Computed properties of SrCaNbSnO6 (P4mm)

This crystal was derived from Ba2TiSnO6 (P4mm; itself made from BaTiO3 by substitution) by making a 1 + 1 superlattice of Ba and Sr (001) planes, then replacing Ba by Ca, then replacing Ti by Nb.

Structure relaxed by PBEsol in the program VASP. Relaxed separately: the machine-learned potential SevenNet-0.

Computing times, on virtual CPUs of a shared server
Method | k-points | One run
PBEsol (VASP) | 8×8×4 | 2.1 min on 2 CPUs
SevenNet-0 | n/a | under 1 s on 1 CPU
One run is the wall time to compute the 10-atom cell from scratch, at fixed geometry with those k-points, plus any analysis of its bands, orbitals and charges, which differs between methods.

A machine-learned potential finds that this structure, once disturbed, distorts and gains at least 77 meV per atom. The density of states is a broadened average over interpolated bands, and can be 20% or more from the value at the Fermi level itself. The orbitals' densities at the program's own Fermi level add up to more than the PBEsol density of states. Two such values in three are over 10% too low, and some by half.

Formation energy (eV/atom): PBEsol gives −2.560, SevenNet-0 gives −2.450
Volume per atom (Å³): PBEsol gives 13.58, SevenNet-0 gives 13.94
Density of states at E_F (states/eV per atom): PBEsol gives 0.19

It has no band gap in PBEsol, and the states at the Fermi level are mainly Nb d and O p.

At 0 K, SevenNet-0 finds it unstable, with imaginary vibration at the zone centre (down to 76i cm⁻¹).

The crystal is tetragonal (P4mm). Its primitive cell in POSCAR format:
SrCaNbSnO6
1.0
4.0528 0 0
0 4.0528 0
0 0 8.2668
O Nb Sn Sr Ca
6 1 1 1 1
Direct
0 0.5 0.0615
0.5 0 0.0615
0 0 0.3063
0 0.5 0.553
0.5 0 0.553
0 0 0.7807
0 0 0.5363
0 0 0.0281
0.5 0.5 0.2561
0.5 0.5 0.7234